Relaxed structures: TaMoS2Se2

One point defect at a time was put into strained TaMoS2Se2: S vacancy (next to 3 Ta); S-on-Mo antisite; Mo-on-Ta antisite. The perfect cell has 24 atoms. Its lattice was held, and the atoms relaxed.

A neutral S vacancy (next to 3 Ta) in TaMoS2Se2 (P3m1), under -1.5% of biaxial strain in the (0001) plane, 24-atom cell, relaxed in PBE+D3(BJ) (VASP):
{"group": "P3m1", "cell": {"a": 6.482, "c": 12.413}, "sites": [["Mo", "1a", 0, 0, 0.7601], ["Mo", "3d", 0.5001, 0.0001, 0.7605], ["S", "1c", "2/3", "1/3", 0.8829], ["S", "3d", 0.0037, 0.5019, 0.1144], ["S", "3d", 0.1664, 0.3328, 0.8827], ["Se", "1a", 0, 0, 0.3895], ["Se", "1c", "2/3", "1/3", 0.6232], ["Se", "3d", 0.0043, 0.5022, 0.3779], ["Se", "3d", 0.167, 0.334, 0.6233], ["Ta", "1c", "2/3", "1/3", 0.2389], ["Ta", "3d", 0.1578, 0.3155, 0.2386]]}

A neutral S-on-Mo antisite in TaMoS2Se2 (P3m1), under -1.5% of biaxial strain in the (0001) plane, 24-atom cell, relaxed in PBE+D3(BJ) (VASP):
{"group": "P3m1", "cell": {"a": 6.482, "c": 12.413}, "sites": [["Mo", "3d", 0.0032, 0.5016, 0.7531], ["S", "1a", 0, 0, 0.1125], ["S", "1a", 0, 0, 0.8221], ["S", "1c", "2/3", "1/3", 0.8726], ["S", "3d", 0.1759, 0.3518, 0.8855], ["S", "3d", 0.5004, 0.0009, 0.1118], ["Se", "1a", 0, 0, 0.3789], ["Se", "1c", "2/3", "1/3", 0.618], ["Se", "3d", 0, 0.5, 0.3808], ["Se", "3d", 0.167, 0.334, 0.6165], ["Ta", "1c", "2/3", "1/3", 0.2384], ["Ta", "3d", 0.1676, 0.3351, 0.2382]]}

A neutral Mo-on-Ta antisite in TaMoS2Se2 (P3m1), under -1.5% of biaxial strain in the (0001) plane, 24-atom cell, relaxed in PBE+D3(BJ) (VASP):
{"group": "P3m1", "cell": {"a": 6.482, "c": 12.413}, "sites": [["Mo", "1a", 0, 0, 0.7605], ["Mo", "1c", "2/3", "1/3", 0.2407], ["Mo", "3d", 0, 0.5, 0.7608], ["S", "1a", 0, 0, 0.1112], ["S", "1c", "2/3", "1/3", 0.883], ["S", "3d", 0.1665, 0.333, 0.8828], ["S", "3d", 0.5018, 0.0035, 0.115], ["Se", "1a", 0, 0, 0.3825], ["Se", "1c", "2/3", "1/3", 0.6235], ["Se", "3d", 0.1668, 0.3335, 0.6234], ["Se", "3d", 0.5011, 0.0021, 0.3794], ["Ta", "3d", 0.165, 0.33, 0.2382]]}
